Relaxed structures: InGaO3

Biaxial strain was applied to InGaO3 in the (0001) plane. Positive strain is tensile. The atoms and the rest of the lattice relaxed, so that the only stress is the imposed one.

InGaO3 (R-3), -1.6% biaxial strain in the (0001) plane, relaxed in PBEsol (VASP):
{"group": "R-3", "cell": {"a": 5.158, "c": 14.321}, "sites": [["Ga", "6c", 0, 0, 0.1505], ["In", "6c", 0, 0, 0.3612], ["O", "18f", 0.0224, 0.6416, 0.4216]]}

InGaO3 (R-3), -0.8% biaxial strain in the (0001) plane, relaxed in PBEsol (VASP):
{"group": "R-3", "cell": {"a": 5.2, "c": 14.217}, "sites": [["Ga", "6c", 0, 0, 0.1499], ["In", "6c", 0, 0, 0.3617], ["O", "18f", 0.0228, 0.3806, 0.4216]]}

InGaO3 (R-3), +0.8% biaxial strain in the (0001) plane, relaxed in PBEsol (VASP):
{"group": "R-3", "cell": {"a": 5.284, "c": 14.018}, "sites": [["Ga", "6c", 0, 0, 0.1486], ["In", "6c", 0, 0, 0.3626], ["O", "18f", 0.0235, 0.3098, 0.7548]]}

InGaO3 (R-3), +1.6% biaxial strain in the (0001) plane, relaxed in PBEsol (VASP):
{"group": "R-3", "cell": {"a": 5.326, "c": 13.921}, "sites": [["Ga", "6c", 0, 0, 0.148], ["In", "6c", 0, 0, 0.363], ["O", "18f", 0.0229, 0.7134, 0.7548]]}

InGaO3 (R-3), +1.6% biaxial strain in the (0001) plane, other dimensions held, relaxed in PBEsol (VASP):
{"group": "R-3", "cell": {"a": 5.326, "c": 14.116}, "sites": [["Ga", "6c", 0, 0, 0.1486], ["In", "6c", 0, 0, 0.3623], ["O", "18f", 0.0228, 0.7132, 0.7549]]}
